SnPb3SeS3 (Pm-3m)

SnPb3SeS3 was built from PbS (Fm-3m) by replacing 25% of the S by Se in an ordered pattern, then replacing 25% of the Pb by Sn in an ordered pattern.

The geometry is from PBE (GPAW, 550 eV cutoff) under symmetry constraints. Single-point runs followed with the hybrid HSE06 (PySCF). Values from the machine-learned potential PET-MAD-S 1.6 follow a separate relaxation.

Computing times, on virtual CPUs of a shared server
Method | k-points | One run
PBE (GPAW) | 4×4×4 | 74 s on 2 CPUs
r2SCAN (VASP) | 4×4×4 | not given
HSE06 (PySCF) | 2×2×2 | not given
PET-MAD-S 1.6 | n/a | under 1 s on 1 CPU
One run is the wall time to compute the 8-atom cell from scratch, at fixed geometry with those k-points, plus any analysis of its bands, orbitals and charges, which differs between methods.

A machine-learned potential finds that this structure, once disturbed, distorts and gains at least 11 meV per atom. Spin-orbit coupling is left out of the properties listed below, though the crystal holds Pb. The formation energy's elemental references include the S8 molecule.

The crystal is cubic (Pm-3m). Its primitive cell in JSON:
{"lattice_angstrom": [[-6.0245, 0.0, 0.0], [0.0, -6.0245, 0.0], [0.0, 0.0, 6.0245]], "species": ["Se", "S", "S", "S", "Sn", "Pb", "Pb", "Pb"], "fractional": [[0.5, 0.5, 0.5], [0.0, 0.0, 0.5], [0.0, 0.5, 0.0], [0.5, 0.0, 0.0], [0.0, 0.0, 0.0], [0.5, 0.5, 0.0], [0.5, 0.0, 0.5], [0.0, 0.5, 0.5]]}

Method | Band gap (eV) | Formation energy (eV/atom) | Volume per atom (Å³) | Bulk modulus (GPa)
PBE | 0.00 | −0.490 | 27.33 | 51
HSE06 | 0.28 | n/a | n/a | n/a
PET-MAD-S 1.6 | n/a | −0.613 | 27.03 | 54

It has no band gap in PBE. Local-orbital LDA in the program CP2K disagrees on the volume per atom, giving 24.81 Å³.

The polar vibrations of monochalcogenides of Ge, Sn or Pb are sensitive to the pseudopotential, the basis and, with a narrow gap or none, the k-mesh. Under one functional, two programs can differ on them by tens of cm⁻¹, and even on whether the cell is stable, so a difference between methods needn't come from the functional. At 0 K, PBE finds it unstable, with imaginary vibration at the zone centre (down to 113i cm⁻¹).